Relaxed structures: TiCr3Al2C2

Shear strain was applied to TiCr3Al2C2 between [1-100] and [11-20]. The strain is the decrease of the right angle between them, in hundredths of a radian. Only the atoms relaxed in the strained cells.

TiCr3Al2C2 (P3m1), +1.12% shear strain between [1-100] and [11-20], relaxed in PBEsol (VASP):
8
Lattice="2.4899 1.4468 0 -2.4739 1.419 0 0 0 12.8241" pbc="T T T"
C -0.819 1.428 0.047
Cr 0.835 1.439 1.087
Al 0 0.009 3.152
Cr 0.835 1.441 5.238
C -0.819 1.43 6.259
Ti 0.016 2.864 7.485
Al 0.836 1.427 9.784
Cr 0.016 2.864 11.833

TiCr3Al2C2 (P3m1), +2.25% shear strain between [1-100] and [11-20], relaxed in PBEsol (VASP):
8
Lattice="2.498 1.4609 0 -2.4658 1.405 0 0 0 12.8241" pbc="T T T"
C -0.811 1.423 0.046
Cr 0.843 1.445 1.087
Al -0.001 0.018 3.152
Cr 0.843 1.45 5.239
C -0.811 1.427 6.259
Ti 0.032 2.861 7.486
Al 0.844 1.42 9.784
Cr 0.032 2.862 11.832

TiCr3Al2C2 (P3m1), +3.38% shear strain between [1-100] and [11-20], relaxed in PBEsol (VASP):
8
Lattice="2.5061 1.4749 0 -2.4577 1.391 0 0 0 12.8241" pbc="T T T"
C -0.803 1.417 0.046
Cr 0.851 1.451 1.087
Al -0.002 0.027 3.152
Cr 0.851 1.458 5.238
C -0.803 1.424 6.259
Ti 0.049 2.859 7.486
Al 0.853 1.414 9.784
Cr 0.049 2.86 11.833
